Relaxed structures: Sc2Pd3Al3

One point defect at a time was put into Sc2Pd3Al3: Al-on-Sc antisite (next to 4 Al and 8 Pd); Al-on-Pd antisite (next to 6 Al, 2 Pd and 4 Sc). The perfect cell has 32 atoms. Its lattice was held, and the atoms relaxed.

A neutral Al-on-Sc antisite (next to 4 Al and 8 Pd) in Sc2Pd3Al3 (P-4m2), 32-atom cell, relaxed in PBEsol:
{"group": "I-4m2", "cell": {"a": 7.828, "c": 16.844}, "sites": [["Al", "2a", 0, 0, 0], ["Al", "8h", 0.2493, 0.2507, 0.25], ["Al", "8i", 0, 0.2422, 0.8793], ["Al", "8i", 0, 0.2508, 0.3772], ["Pd", "8g", 0.2419, 0.2419, 0], ["Pd", "8i", 0, 0.2437, 0.1289], ["Pd", "8i", 0, 0.2541, 0.6273], ["Sc", "2b", 0, 0, 0.5], ["Sc", "2c", 0, 0.5, 0.25], ["Sc", "2d", 0, 0.5, 0.75], ["Sc", "4e", 0, 0, 0.253], ["Sc", "4f", 0, 0.5, 0.0001]]}

A neutral Al-on-Pd antisite (next to 6 Al, 2 Pd and 4 Sc) in Sc2Pd3Al3 (P-4m2), 32-atom cell, relaxed in PBEsol:
32
Lattice="0 7.8284 0 -7.8284 0 0 3.9142 3.9142 8.422" pbc="T T T"
Pd -5.974 1.957 0.061
Pd -1.855 1.957 0.061
Al 0 1.957 2.038
Al -5.844 4.003 2.077
Al -1.985 4.003 2.077
Pd -3.914 5.871 2.143
Al -5.844 7.74 2.077
Al -1.985 7.74 2.077
Pd -3.914 1.957 2.17
Pd 0 5.871 2.169
Sc -3.914 3.929 4.213
Sc 0 3.856 4.175
Sc -3.914 7.814 4.213
Sc 0 7.887 4.175
Al -5.844 9.786 4.232
Al -1.984 9.786 4.232
Al -1.931 5.871 4.258
Al 1.931 5.871 4.258
Pd -1.961 3.944 6.277
Pd 1.961 3.944 6.277
Al 0 5.871 6.29
Pd -1.961 7.799 6.277
Pd 1.961 7.799 6.277
Al -3.914 9.786 6.29
Al -3.914 5.871 6.395
Al 0 9.786 6.355
Sc 0 3.999 8.413
Sc 0 7.743 8.413
Sc -3.914 7.938 8.419
Pd -1.89 9.786 8.394
Pd 1.89 9.786 8.394
Sc -3.914 11.634 8.419
